Relaxed structures from a DFT study of interstitial N in ZnInGaO4 (R3m)

They can include metastable forms and reference structures, such as a clean host or a free molecule. Learned potentials proposed many of the starting structures, and made any amorphous part.

A periodic cell (Ga9In9NO36Zn9, charge -3), relaxed in r2SCAN:
64
Lattice="-4.966 -8.6013 0 4.966 -8.6013 0 -1.6553 -4.7785 8.5883" pbc="T T T"
Zn -1.663 -14.267 0.082
Zn 1.64 -14.326 0.063
Zn 3.294 -11.46 0.064
Zn 1.591 -8.631 0.082
Zn 0.022 -5.749 0.087
Zn -4.901 -8.64 0.176
O -3.171 -9.639 0.434
O -0.018 -15.291 0.545
O -1.628 -12.295 0.46
O -0.099 -9.647 0.461
O 3.3 -9.541 0.546
O 1.619 -12.404 0.565
O -1.658 -6.716 0.562
O 1.677 -6.705 0.578
O 0.019 -3.81 0.563
O -1.651 -14.052 2.34
O -4.695 -8.757 2.296
O 1.412 -8.749 2.343
O 1.647 -14.334 2.447
O 3.305 -11.46 2.449
Ga -1.641 -12.296 2.482
O -3.32 -11.486 2.531
Ga -3.179 -9.633 2.47
Ga -0.103 -9.635 2.483
O -1.644 -8.585 2.534
O -0.001 -5.734 2.466
Ga -0.141 -15.368 2.576
Ga 1.678 -12.437 2.587
O 0.028 -11.485 2.551
Ga 3.306 -9.393 2.577
Ga 1.837 -6.796 2.583
Ga -1.659 -6.66 2.565
Ga -0.029 -3.835 2.565
N -1.617 -16.266 3.323
O 0.222 -15.141 4.55
O -4.995 -12.408 4.515
O -1.65 -12.363 4.497
O -3.295 -9.569 4.487
O -0.054 -9.598 4.498
O -1.686 -6.675 4.516
O 1.453 -6.58 4.523
O 1.667 -12.433 4.553
O 3.288 -9.82 4.551
In -0.061 -17.168 5.336
In -1.654 -14.367 5.35
In 1.677 -8.592 5.358
In -0.006 -11.468 5.637
In -3.322 -11.446 5.588
In -1.683 -8.605 5.588
In -0.044 -5.711 5.623
In 1.671 -14.314 5.739
In 3.299 -11.494 5.736
O -1.66 -16.245 6.473
O -3.283 -13.355 6.561
O -0.011 -7.686 6.563
O -0.065 -13.368 6.674
O -4.942 -10.472 6.664
O -1.674 -10.504 6.684
O 1.611 -10.464 6.674
O -3.334 -7.689 6.665
O -1.637 -4.789 6.738
Zn -1.624 -16.266 8.423
Zn -3.279 -13.355 8.493
Zn -0.008 -7.688 8.497

A periodic cell (Ga9In9NO36Zn9, charge -1), relaxed in r2SCAN:
64
Lattice="-4.966 -8.6013 0 4.966 -8.6013 0 -1.6553 -4.7785 8.5883" pbc="T T T"
Zn 1.592 -2.845 0.004
O -1.665 -12.44 0.5
O -1.646 -6.697 0.538
O 1.617 -6.655 0.547
O -0.077 -3.857 0.511
O 0.005 -15.227 0.599
O 1.551 -12.486 0.588
O -0.109 -9.59 0.566
O -3.205 -9.519 0.57
O 3.929 -9.403 0.766
O -3.35 -11.48 2.344
O 1.693 -8.633 2.375
O -1.661 -14.354 2.516
O 1.688 -14.338 2.457
Ga -1.686 -12.427 2.46
O 3.258 -11.454 2.495
Ga -3.279 -9.561 2.505
Ga 0.02 -9.563 2.504
Ga 1.649 -6.714 2.493
O -0.008 -5.741 2.539
Ga -0.047 -3.814 2.464
Ga 0.037 -15.247 2.582
Ga 1.636 -12.447 2.563
O -0.016 -11.477 2.557
Ga 3.369 -9.535 2.556
O -1.62 -8.577 2.589
Ga -1.662 -6.682 2.563
O 0.086 -17.137 2.76
O -3.329 -15.358 4.439
O -4.967 -12.398 4.403
O -1.748 -12.408 4.382
O -3.261 -9.687 4.413
O -1.707 -18.158 4.469
O 0.046 -15.189 4.53
O 1.65 -12.495 4.514
O 0.064 -9.539 4.452
O -1.716 -6.653 4.522
In 0.012 -17.215 5.366
In -1.689 -14.33 5.447
In -0.029 -11.477 5.429
In -1.648 -8.62 5.441
In -0.024 -5.741 5.442
In 3.291 -11.477 5.481
In -3.33 -11.48 5.553
In 1.648 -8.609 5.635
In 1.602 -14.352 5.993
O -3.356 -13.403 6.545
O -0.251 -13.246 6.535
O -3.328 -7.909 6.476
O -1.64 -16.242 6.564
O -4.997 -10.52 6.574
O -1.646 -10.519 6.551
O 1.637 -10.544 6.596
O -0.023 -7.635 6.611
O -1.524 -4.701 6.584
N 1.283 -14.541 8.321
Zn -3.439 -7.843 8.446
Zn -1.655 -16.245 8.528
Zn -3.279 -13.345 8.497
Zn -0.175 -13.327 8.519
Zn -6.299 -13.172 8.474
Zn -4.958 -10.506 8.549
Zn -1.667 -10.512 8.501
Zn 1.644 -10.547 8.555

A periodic cell (Ga9In9NO36Zn9, charge +1, atomic moments summing to 1.6 μB), relaxed in r2SCAN:
64
Lattice="-4.966 -8.6013 0 4.966 -8.6013 0 -1.6553 -4.7785 8.5883" pbc="T T T"
Zn -3.307 -5.752 0.001
O -1.674 -12.433 0.521
O -1.64 -6.704 0.537
O 1.621 -6.677 0.542
O -0.026 -3.854 0.532
O -0.003 -15.272 0.564
O 1.59 -12.467 0.552
O -0.078 -9.572 0.551
O -3.263 -9.549 0.569
O 3.746 -9.392 0.666
O -3.333 -11.469 2.429
O 3.298 -11.405 2.425
O 1.724 -8.649 2.373
Ga 0.011 -15.278 2.537
O -1.662 -14.35 2.481
O 1.668 -14.331 2.472
Ga -1.674 -12.427 2.486
Ga 1.655 -12.415 2.521
O -0.006 -11.469 2.508
Ga -3.293 -9.56 2.531
Ga 0.022 -9.559 2.513
Ga -1.65 -6.69 2.516
Ga 1.656 -6.716 2.51
O 0.006 -5.734 2.527
Ga -0.018 -3.813 2.509
O 0.022 -17.189 2.619
O -1.635 -8.599 2.55
Ga 3.349 -9.538 2.72
O -3.312 -15.356 4.449
O -4.994 -12.394 4.448
O -1.694 -12.417 4.423
O 0.001 -15.267 4.474
O 1.683 -12.423 4.455
O -3.306 -9.599 4.461
O 0.068 -9.528 4.452
O -1.678 -6.673 4.46
O -1.685 -18.157 4.572
In -0.006 -11.451 5.447
In 0.01 -17.203 5.51
In -1.68 -14.334 5.469
In 1.638 -14.335 5.547
In -3.318 -11.471 5.536
In -1.635 -8.607 5.456
In -0.007 -5.744 5.452
In 3.299 -11.472 5.573
In 1.644 -8.593 5.662
O -0.063 -13.319 6.516
O -3.288 -7.706 6.524
O -1.632 -16.215 6.602
O -3.339 -13.392 6.562
O -4.964 -10.517 6.621
O -1.644 -10.508 6.561
O 1.63 -10.54 6.621
O -0.032 -7.621 6.605
O -1.65 -4.788 6.571
Zn -6.267 -13.185 8.43
Zn -0.326 -13.229 8.431
Zn -3.364 -8.011 8.426
N 1.145 -14.62 8.516
Zn -3.316 -13.374 8.523
Zn -1.659 -10.513 8.517
Zn -1.683 -16.252 8.559
Zn 1.637 -10.525 8.58
Zn -0.031 -7.64 8.576

A periodic cell (Ga9In9NO36Zn9, charge +3), relaxed in r2SCAN:
64
Lattice="-4.966 -8.6013 0 4.966 -8.6013 0 -1.6553 -4.7785 8.5883" pbc="T T T"
Zn -3.229 -5.693 0.045
Zn -0.058 -11.465 0.061
O 3.598 -8.504 0.145
Zn -1.664 -3.07 0.074
O 0.319 -15.827 0.241
N 4.022 -7.32 0.183
O -1.659 -12.479 0.6
O 1.594 -12.436 0.579
O -0.003 -9.568 0.573
O -1.665 -6.723 0.594
O 1.416 -6.616 0.625
O 0.025 -3.886 0.588
O -3.097 -9.763 0.661
O 3.294 -11.301 2.256
O 1.759 -8.656 2.346
O -1.579 -14.448 2.397
O 1.516 -14.395 2.378
O -0.027 -17.207 2.463
Ga 1.605 -12.413 2.526
O -0.041 -11.466 2.547
Ga 0.007 -9.551 2.538
Ga -1.714 -6.726 2.537
Ga 1.643 -6.713 2.534
Ga -0.004 -3.791 2.528
Ga -1.663 -12.486 2.562
O -3.301 -11.503 2.602
Ga -3.299 -9.591 2.606
O -1.659 -8.623 2.552
O -0.051 -5.728 2.727
Ga 3.337 -9.515 2.834
Ga -0.015 -15.355 2.862
O 1.689 -12.426 4.429
O -5.072 -12.288 4.432
O -3.25 -15.346 4.451
O -1.686 -12.516 4.487
O -3.403 -9.502 4.538
O 0.035 -9.5 4.468
O -1.826 -6.716 4.453
O -1.665 -18.125 4.651
O -0.043 -15.329 4.681
In -0.032 -5.727 5.197
In -0.041 -11.46 5.431
In -3.362 -11.468 5.502
In -1.695 -8.579 5.527
In 1.607 -14.314 5.606
In 3.276 -11.448 5.62
In 1.601 -8.566 5.649
In -1.725 -14.327 5.683
In -0.013 -17.202 5.784
O -1.625 -4.824 6.431
O -1.693 -10.505 6.541
O -3.458 -13.383 6.587
O -0.032 -13.318 6.629
O 1.566 -10.523 6.605
O -0.081 -7.549 6.599
O -1.727 -16.232 6.708
O -4.991 -10.538 6.702
O -3.304 -7.578 6.773
Zn -5.962 -13.969 8.04
Zn -1.795 -10.507 8.47
Zn 1.265 -10.392 8.513
Zn -3.262 -13.386 8.563
Zn -0.222 -13.228 8.552
Zn 0.03 -7.793 8.557

A periodic cell (Ga9In9NO36Zn9, charge -2, atomic moments summing to 0.8 μB), relaxed in r2SCAN:
64
Lattice="-4.966 -8.6013 0 4.966 -8.6013 0 -1.6553 -4.7785 8.5883" pbc="T T T"
Zn 1.646 -14.324 0.041
Zn 3.296 -11.468 0.041
Zn 0.013 -5.743 0.041
Zn -1.669 -14.263 0.071
Zn -4.946 -8.614 0.147
Zn 1.582 -8.63 0.07
O -1.644 -12.303 0.485
O -3.228 -9.606 0.484
O -0.102 -9.63 0.487
O -0.025 -15.268 0.563
O 1.624 -12.407 0.564
O 3.277 -9.549 0.564
O -1.652 -6.712 0.554
O 1.669 -6.701 0.559
O 0.019 -3.817 0.554
O 0.186 -17.31 2.33
O 1.654 -14.332 2.447
O -1.692 -14.079 2.38
O 3.306 -11.469 2.448
O 1.414 -8.7 2.382
Ga -1.66 -12.303 2.495
O -3.332 -11.465 2.533
O 0.016 -11.479 2.548
Ga -3.238 -9.6 2.491
Ga -0.109 -9.616 2.495
O -1.669 -8.585 2.535
Ga 1.796 -6.772 2.526
Ga -1.651 -6.669 2.547
O 0.021 -5.747 2.481
Ga -0.016 -3.838 2.546
Ga -0.108 -15.286 2.578
Ga 1.667 -12.432 2.575
Ga 3.251 -9.466 2.579
N -1.532 -16.318 3.345
O -3.386 -15.251 4.479
O -4.981 -12.437 4.5
O -1.653 -12.369 4.494
O 1.671 -12.435 4.537
O -3.31 -9.559 4.477
O -0.048 -9.59 4.495
O -1.654 -6.672 4.501
O 0.222 -15.116 4.552
O 3.268 -9.837 4.554
In -0.058 -17.17 5.365
In -1.619 -14.34 5.44
In 1.675 -8.633 5.443
In -3.323 -11.453 5.571
In 0 -11.47 5.608
In -1.675 -8.6 5.57
In 0.003 -5.737 5.556
In 1.703 -14.31 5.72
In 3.311 -11.524 5.719
O -1.649 -16.251 6.502
O -3.287 -13.379 6.56
O -4.94 -10.484 6.646
O -1.673 -10.503 6.65
O -3.322 -7.684 6.646
O 0.01 -7.667 6.561
O -0.039 -13.359 6.676
O 1.616 -10.491 6.677
O -1.608 -4.806 6.723
Zn -1.629 -16.264 8.463
Zn -3.308 -13.368 8.507
Zn -0.01 -7.656 8.508

A periodic cell (Ga9In9NO36Zn9, atomic moments summing to 0.8 μB), relaxed in r2SCAN:
64
Lattice="-4.966 -8.6013 0 4.966 -8.6013 0 -1.6553 -4.7785 8.5883" pbc="T T T"
O -1.671 -12.451 0.512
O -1.641 -6.699 0.539
O 1.619 -6.682 0.54
O -0.052 -3.851 0.525
O 0.006 -15.239 0.587
O 1.571 -12.456 0.581
O -0.128 -9.607 0.567
O -3.223 -9.541 0.573
O 3.836 -9.379 0.669
O 1.693 -8.651 2.341
O -3.336 -11.478 2.382
O 3.277 -11.429 2.44
O -1.66 -14.361 2.511
O 1.682 -14.329 2.453
Ga -1.68 -12.436 2.475
Ga -3.281 -9.563 2.517
Ga 0.006 -9.57 2.513
Ga 1.651 -6.721 2.496
O -0.002 -5.741 2.541
Ga -0.027 -3.815 2.488
Ga 0.034 -15.258 2.572
Ga 1.644 -12.434 2.565
O -0.013 -11.481 2.553
Ga 3.355 -9.53 2.594
O -1.63 -8.58 2.583
Ga -1.662 -6.681 2.555
O 0.054 -17.162 2.671
O -3.323 -15.367 4.437
O -4.978 -12.388 4.419
O -1.727 -12.415 4.404
O -3.289 -9.64 4.434
O -1.7 -18.156 4.49
O 0.045 -15.222 4.517
O 1.665 -12.476 4.507
O 0.062 -9.534 4.452
O -1.718 -6.656 4.514
In 0.006 -17.209 5.428
In -0.022 -11.469 5.44
In -0.015 -5.742 5.437
In -1.682 -14.335 5.451
In -3.324 -11.472 5.546
In 3.297 -11.468 5.515
In -1.647 -8.614 5.454
In 1.646 -8.605 5.639
In 1.624 -14.344 5.868
O -3.347 -13.4 6.545
O -3.316 -7.847 6.533
O -1.64 -16.235 6.578
O -0.192 -13.268 6.554
O -4.985 -10.511 6.595
O -1.646 -10.512 6.557
O 1.634 -10.542 6.602
O -0.026 -7.63 6.608
O -1.545 -4.72 6.583
N 1.284 -14.507 8.286
Zn -1.677 -16.262 8.537
Zn -3.301 -13.352 8.499
Zn -0.272 -13.327 8.513
Zn -6.254 -13.166 8.461
Zn -1.66 -10.514 8.508
Zn -3.409 -7.897 8.468
Zn -4.955 -10.502 8.57
Zn 1.641 -10.548 8.56
Zn -0.04 -7.636 8.584

A periodic cell (Ga9In9NO36Zn9, charge +2, atomic moments summing to 0.8 μB), relaxed in r2SCAN:
64
Lattice="-4.966 -8.6013 0 4.966 -8.6013 0 -1.6553 -4.7785 8.5883" pbc="T T T"
Zn -0.032 -11.47 -0.001
Zn -3.318 -5.773 0.014
Zn 3.292 -5.726 0.002
O 3.646 -9.458 0.436
O -1.673 -12.425 0.541
O -0.067 -9.559 0.547
O -1.636 -6.701 0.538
O 1.625 -6.667 0.545
O 0.024 -3.868 0.549
O -0.017 -15.275 0.563
O 1.588 -12.479 0.557
O -3.27 -9.561 0.569
O 1.752 -8.661 2.329
O 3.307 -11.391 2.372
O -0.039 -17.226 2.493
Ga -0.003 -15.297 2.544
O -1.656 -14.347 2.494
O 1.658 -14.34 2.487
Ga -1.665 -12.422 2.502
Ga 1.654 -12.417 2.531
O -3.32 -11.457 2.478
O 0.004 -11.459 2.495
Ga -3.308 -9.553 2.542
Ga 0.025 -9.552 2.518
O -1.641 -8.605 2.539
Ga -1.649 -6.693 2.517
Ga 1.664 -6.714 2.516
O 0.009 -5.738 2.544
Ga 0.002 -3.814 2.523
Ga 3.328 -9.559 2.786
O -3.304 -15.368 4.449
O -1.666 -12.414 4.442
O 0.081 -9.511 4.446
O 0.015 -15.305 4.486
O -5.005 -12.379 4.454
O 1.692 -12.401 4.455
O -3.337 -9.536 4.48
O -1.681 -6.683 4.465
O -1.675 -18.155 4.614
In -0.001 -5.737 5.447
In -1.678 -14.337 5.464
In 1.653 -14.317 5.503
In -3.316 -11.458 5.518
In 0.004 -11.428 5.45
In -1.623 -8.599 5.459
In 0 -17.194 5.587
In 3.304 -11.471 5.611
In 1.647 -8.584 5.687
O -0.045 -13.312 6.537
O -1.632 -16.195 6.632
O -3.33 -13.382 6.559
O -4.949 -10.515 6.642
O -1.648 -10.491 6.557
O 1.625 -10.534 6.634
O -3.272 -7.668 6.609
O -0.032 -7.612 6.603
O -1.651 -4.792 6.578
N 1.111 -14.672 8.313
Zn -6.231 -13.165 8.428
Zn -0.413 -13.165 8.417
Zn -3.33 -13.376 8.52
Zn -1.655 -10.518 8.513
Zn -3.337 -8.164 8.471
Zn -0.004 -7.641 8.565

A periodic cell (Ga9In9NO36Zn9, charge +3), relaxed in r2SCAN:
64
Lattice="-4.966 -8.6013 0 4.966 -8.6013 0 -1.6553 -4.7785 8.5883" pbc="T T T"
Zn 3.252 -11.413 0.014
Zn 4.924 -8.592 0.034
Zn 0.585 -5.403 0.409
O 1.59 -12.385 0.518
O -0.023 -15.28 0.563
O -1.691 -12.425 0.579
O 0.004 -9.56 0.555
O -3.321 -9.538 0.572
O 3.268 -9.518 0.559
O 0.016 -3.631 0.603
O 1.845 -6.753 0.661
O 1.774 -14.382 2.274
O -1.657 -8.448 2.354
O -0.046 -5.747 2.366
O -0.006 -17.188 2.517
Ga 0.029 -15.276 2.533
Ga -1.664 -12.412 2.532
Ga 1.641 -12.434 2.474
O 3.243 -11.437 2.453
Ga -3.312 -9.5 2.52
Ga -0.03 -9.53 2.512
Ga 3.281 -9.535 2.517
Ga -0.086 -3.754 2.529
O -1.624 -14.306 2.631
O -0.013 -11.454 2.582
O 1.616 -8.615 2.599
Ga 1.709 -6.722 2.614
O -3.348 -11.443 2.659
Ga -1.638 -6.637 2.781
O 1.68 -12.533 4.412
O -0.183 -3.938 4.421
O -1.665 -18.175 4.464
O -3.391 -15.26 4.496
O 0.067 -15.259 4.474
O -1.691 -12.358 4.52
O -3.252 -9.52 4.492
O -0.137 -9.541 4.484
O -1.685 -6.625 4.596
In -3.516 -11.535 5.183
In 0.067 -11.505 5.324
In -0.033 -17.184 5.521
In -1.672 -14.332 5.506
In 3.238 -11.472 5.546
In 1.629 -8.599 5.496
In -1.69 -8.514 5.547
In 1.601 -14.323 5.699
In -0.042 -5.743 5.685
O -5.015 -10.526 6.545
O -1.692 -16.234 6.57
O -3.354 -13.409 6.573
O -0.072 -13.29 6.589
O 1.563 -10.517 6.55
O -3.338 -7.684 6.643
O -0.029 -7.693 6.622
O -1.702 -4.745 6.664
O -1.473 -10.366 6.992
N -2.541 -11.084 7.157
O -2.788 -11.345 8.356
Zn -3.257 -19.101 8.506
Zn -0.27 -18.961 8.459
Zn -1.704 -16.222 8.522
Zn -3.314 -13.593 8.499
Zn -0.016 -13.37 8.545
Zn -4.926 -16.174 8.553

A periodic cell (Ga9In9NO36Zn9, charge +2, atomic moments summing to 0.8 μB), relaxed in r2SCAN:
64
Lattice="-4.966 -8.6013 0 4.966 -8.6013 0 -1.6553 -4.7785 8.5883" pbc="T T T"
Zn -1.647 -14.336 0.009
N 2.238 -12.718 0.013
Zn -4.927 -8.618 0.025
Zn 1.645 -8.636 0.012
O 1.264 -12.083 0.257
O 0.007 -15.315 0.542
O -3.267 -9.592 0.549
O 3.338 -9.561 0.537
O 1.686 -6.722 0.539
O -1.686 -12.426 0.555
O -0.041 -9.543 0.552
O -1.571 -6.77 0.568
O 0.125 -3.877 0.576
O 1.694 -14.238 2.343
O 3.253 -11.562 2.365
O 0.116 -11.549 2.421
O 0.02 -17.222 2.481
Ga 0.035 -15.291 2.51
O -1.623 -14.348 2.491
Ga -1.613 -12.438 2.518
Ga -3.279 -9.584 2.519
Ga 0.019 -9.607 2.513
Ga 3.322 -9.606 2.507
O 1.672 -8.648 2.474
Ga -1.626 -6.702 2.534
Ga 1.678 -6.719 2.494
O 0.021 -5.757 2.505
Ga 0.024 -3.856 2.542
O -3.283 -11.494 2.562
O -1.629 -8.62 2.567
Ga 1.682 -12.443 2.872
O -1.634 -18.249 4.439
O -3.298 -15.318 4.43
O 0.084 -15.284 4.44
O -5.01 -12.419 4.471
O -1.571 -12.409 4.456
O 0.02 -9.655 4.451
O -3.314 -9.569 4.461
O -1.698 -6.667 4.466
O 1.669 -12.445 4.675
In 0.009 -17.223 5.446
In -1.631 -14.334 5.432
In -1.635 -8.635 5.448
In 1.655 -8.645 5.437
In -3.285 -11.487 5.462
In 0.01 -5.75 5.495
In 1.664 -14.364 5.659
In -0.008 -11.475 5.695
In 3.333 -11.482 5.658
O -1.661 -16.254 6.492
O -3.292 -13.398 6.547
O 0.009 -7.668 6.548
O -0.032 -13.436 6.642
O -4.931 -10.518 6.599
O -1.686 -10.504 6.608
O 1.678 -10.477 6.641
O -3.293 -7.697 6.6
O -1.608 -4.821 6.657
Zn -2.183 -15.959 8.293
Zn -3.313 -13.385 8.503
Zn -4.904 -10.929 8.494
Zn 0.014 -7.656 8.507
Zn -2.835 -7.469 8.467
Zn -1.61 -10.549 8.564

A periodic cell (Ga9In9NO36Zn9, charge +2, atomic moments summing to 0.8 μB), relaxed in r2SCAN:
64
Lattice="-4.966 -8.6013 0 4.966 -8.6013 0 -1.6553 -4.7785 8.5883" pbc="T T T"
Zn -0.016 -11.476 0.028
Zn 1.638 -8.606 0.033
Zn -2.512 -5.42 0.397
O -1.68 -12.437 0.539
O 1.737 -12.308 0.577
O -3.29 -9.6 0.562
O -0.006 -9.571 0.56
O 3.327 -9.548 0.572
O 1.767 -6.698 0.566
O 0.009 -3.869 0.589
O -1.275 -6.804 0.69
O 1.703 -14.402 2.349
O 0.031 -17.114 2.383
O -1.485 -14.407 2.362
Ga -1.637 -12.475 2.5
Ga 1.642 -12.413 2.537
O -0.007 -11.498 2.457
Ga -3.328 -9.586 2.534
Ga -0.008 -9.583 2.511
Ga 3.332 -9.535 2.53
O 1.661 -8.62 2.514
Ga 1.753 -6.709 2.533
O -3.29 -11.492 2.563
O 3.322 -11.476 2.605
O -1.686 -8.666 2.588
Ga -1.527 -6.775 2.623
Ga 0.03 -3.85 2.553
O 0.1 -5.747 2.655
Ga 0.091 -15.291 2.764
O 1.547 -12.577 4.427
O -1.65 -12.538 4.443
O -1.601 -18.151 4.471
O -3.218 -15.311 4.486
O -4.987 -12.428 4.503
O -3.446 -9.608 4.528
O -0.025 -9.608 4.45
O -1.706 -6.723 4.503
O 0.02 -15.311 4.601
In 3.164 -11.561 5.325
In -3.301 -11.558 5.441
In -0.054 -11.523 5.509
In -1.68 -8.653 5.508
In 1.635 -8.633 5.502
In 0.003 -5.775 5.506
In -0.049 -17.212 5.626
In -1.669 -14.367 5.67
In 1.644 -14.389 5.677
O 1.591 -10.558 6.489
O -3.35 -13.376 6.614
O -1.736 -10.563 6.573
O -3.325 -7.747 6.649
O -0.024 -7.685 6.576
O -1.667 -4.83 6.562
O -0.357 -19.296 6.694
O -1.685 -16.31 6.657
O -0.019 -13.388 6.659
N -5.366 -11.286 7.959
Zn 1.608 -10.435 8.44
O -1.604 -20.064 8.508
Zn -1.445 -10.52 8.51
Zn 0.005 -7.657 8.536
Zn -1.626 -4.939 8.52
Zn -3.315 -13.399 8.574
Zn -3.207 -7.574 8.583

A periodic cell (Ga9In9NO36Zn9, atomic moments summing to 0.8 μB), relaxed in r2SCAN:
64
Lattice="-4.966 -8.6013 0 4.966 -8.6013 0 -1.6553 -4.7785 8.5883" pbc="T T T"
Zn -1.656 -14.331 0.039
Zn -4.942 -8.636 0.02
Zn -1.636 -8.628 0.011
O 0.007 -15.321 0.563
O 1.564 -12.473 0.596
O -1.565 -12.418 0.617
O 0.035 -9.565 0.583
O -3.275 -9.531 0.617
O 3.311 -9.545 0.585
O -1.72 -6.755 0.606
O 1.649 -6.722 0.573
N 0.417 -3.663 0.738
O 3.321 -11.504 2.437
O 0.012 -17.234 2.541
Ga -0.006 -15.313 2.528
O -1.662 -14.354 2.458
O -1.619 -8.613 2.52
O -0.012 -5.759 2.519
O 1.658 -14.358 2.573
Ga -1.607 -12.436 2.568
Ga 1.671 -12.446 2.559
O 0.041 -11.458 2.604
Ga 0.015 -9.557 2.582
Ga 3.324 -9.594 2.556
Ga -3.269 -9.547 2.589
O 1.676 -8.618 2.569
Ga -1.654 -6.716 2.582
Ga 1.65 -6.7 2.551
Ga 0.046 -3.824 2.634
O -3.218 -11.436 2.741
O -1.645 -18.22 4.498
O -3.296 -15.286 4.491
O -0.035 -15.299 4.465
O -1.597 -12.512 4.497
O -4.992 -12.444 4.529
O 1.717 -12.423 4.506
O -3.277 -9.502 4.542
O -0.018 -9.545 4.534
O -1.64 -6.738 4.53
In -0.006 -17.21 5.526
In 1.655 -14.342 5.505
In -3.284 -11.489 5.461
In 0.033 -11.491 5.516
In 1.66 -8.622 5.517
In -1.645 -14.353 5.592
In 0.004 -5.752 5.563
In 3.323 -11.484 5.659
In -1.672 -8.62 5.741
O -1.666 -16.271 6.613
O -3.307 -13.386 6.629
O 0.025 -13.392 6.621
O -1.635 -10.646 6.562
O -4.926 -10.519 6.619
O -3.408 -7.573 6.595
O 0.054 -7.638 6.617
O -1.651 -4.814 6.647
O 1.655 -10.511 6.653
Zn -4.716 -16.133 8.532
Zn 1.37 -16.138 8.539
Zn -1.708 -10.862 8.491
O -2.166 -8.911 8.482
Zn -1.646 -16.229 8.57
Zn 0.021 -13.388 8.572
Zn -4.966 -10.536 8.582

A periodic cell (Ga9In9NO36Zn9, charge -1), relaxed in r2SCAN:
64
Lattice="-4.966 -8.6013 0 4.966 -8.6013 0 -1.6553 -4.7785 8.5883" pbc="T T T"
Zn 1.611 -14.34 0.037
Zn -4.808 -8.587 0.006
Zn 3.309 -5.817 0.002
Zn -1.653 -3.022 0.021
Zn -3.339 -11.473 0.071
O -0.012 -15.318 0.64
O -1.639 -12.476 0.569
O 1.619 -12.442 0.631
N 3.709 -9.849 0.635
O -3.201 -9.562 0.633
O -0.105 -9.607 0.612
O -1.672 -6.7 0.602
O 1.588 -6.582 0.62
O 0.017 -3.918 0.631
O 1.658 -8.616 2.416
O 1.651 -14.341 2.501
Ga -1.674 -12.433 2.521
O -3.328 -11.469 2.459
Ga 3.341 -9.588 2.511
Ga 0.014 -15.284 2.622
O -1.665 -14.361 2.599
Ga 1.643 -12.453 2.618
O -0.002 -11.471 2.601
Ga -3.293 -9.555 2.575
Ga 0.003 -9.554 2.567
O -1.639 -8.579 2.624
Ga -1.69 -6.687 2.625
Ga 1.634 -6.713 2.559
Ga -0.002 -3.854 2.572
O 0.054 -17.167 2.722
O 3.299 -11.552 2.703
O -0.032 -5.772 2.651
O -1.744 -12.382 4.44
O -1.708 -18.144 4.484
O -3.338 -15.356 4.506
O -4.912 -12.413 4.505
O -3.291 -9.604 4.515
O 0.018 -9.517 4.511
O 0.036 -15.218 4.577
O 1.611 -12.491 4.579
O -1.753 -6.653 4.586
In -0.011 -17.193 5.488
In -1.709 -14.324 5.475
In 3.304 -11.475 5.503
In -0.051 -11.442 5.484
In -0.025 -5.743 5.523
In -3.334 -11.462 5.618
In -1.682 -8.572 5.561
In 1.645 -8.614 5.657
In 1.581 -14.268 5.954
O -1.66 -16.235 6.624
O -3.34 -13.392 6.614
O -0.296 -13.229 6.564
O -5.006 -10.485 6.642
O -1.676 -10.48 6.62
O 1.635 -10.54 6.63
O -1.523 -4.712 6.625
O -3.358 -7.732 6.652
O -0.023 -7.641 6.676
O 1.359 -13.797 8.239
Zn -0.39 -13.187 8.539
Zn -1.651 -16.271 8.584
Zn -3.329 -13.358 8.561
Zn -1.718 -10.515 8.563

A periodic cell (Ga9In9NO36Zn9, charge +1, atomic moments summing to 1.6 μB), relaxed in r2SCAN:
64
Lattice="-4.966 -8.6013 0 4.966 -8.6013 0 -1.6553 -4.7785 8.5883" pbc="T T T"
Zn -1.65 -14.341 0.034
Zn -4.957 -8.615 0.03
Zn -1.645 -8.648 0.036
Zn -3.309 -5.752 0.014
O 0.01 -15.308 0.569
O 1.582 -12.452 0.592
O -1.612 -12.426 0.616
O -3.298 -9.561 0.609
O 0.033 -9.576 0.583
O 3.306 -9.541 0.589
O -1.7 -6.756 0.6
O 1.672 -6.734 0.589
N 0.351 -3.709 0.66
O 3.382 -11.519 2.424
O 0.014 -17.225 2.527
Ga 0.002 -15.304 2.533
O -1.656 -14.348 2.483
O -1.628 -8.614 2.524
O 0.006 -5.7 2.482
O 1.67 -14.347 2.552
Ga -1.62 -12.439 2.58
Ga 1.69 -12.437 2.557
O 0.035 -11.475 2.586
Ga -3.286 -9.556 2.583
Ga 0.022 -9.566 2.566
Ga 3.333 -9.591 2.56
O 1.68 -8.614 2.572
Ga -1.643 -6.7 2.57
Ga 1.66 -6.696 2.566
O -3.273 -11.468 2.659
Ga 0.048 -3.82 2.748
O -1.635 -18.229 4.496
O -3.317 -15.279 4.505
O -0.016 -15.296 4.472
O -1.63 -12.476 4.507
O 1.735 -12.408 4.496
O -0.001 -9.553 4.511
O -3.289 -9.545 4.521
O -1.613 -6.704 4.505
O -4.977 -12.438 4.605
In -0.002 -17.214 5.522
In 1.669 -14.33 5.497
In 0.04 -11.486 5.509
In 1.671 -8.626 5.511
In -1.641 -14.349 5.583
In -3.283 -11.479 5.551
In -1.654 -8.615 5.599
In 0.007 -5.752 5.617
In 3.319 -11.472 5.695
O -1.659 -16.268 6.615
O 0.029 -13.387 6.615
O -1.613 -10.586 6.579
O -4.925 -10.498 6.645
O 0.023 -7.668 6.625
O -3.35 -7.597 6.573
O -3.29 -13.393 6.66
O 1.647 -10.503 6.654
O -1.659 -4.814 6.661
Zn -4.692 -16.118 8.512
Zn 1.275 -16.059 8.466
Zn -1.674 -10.979 8.46
Zn -1.67 -16.251 8.577
Zn 0.017 -13.392 8.569
O -2.238 -8.951 8.559
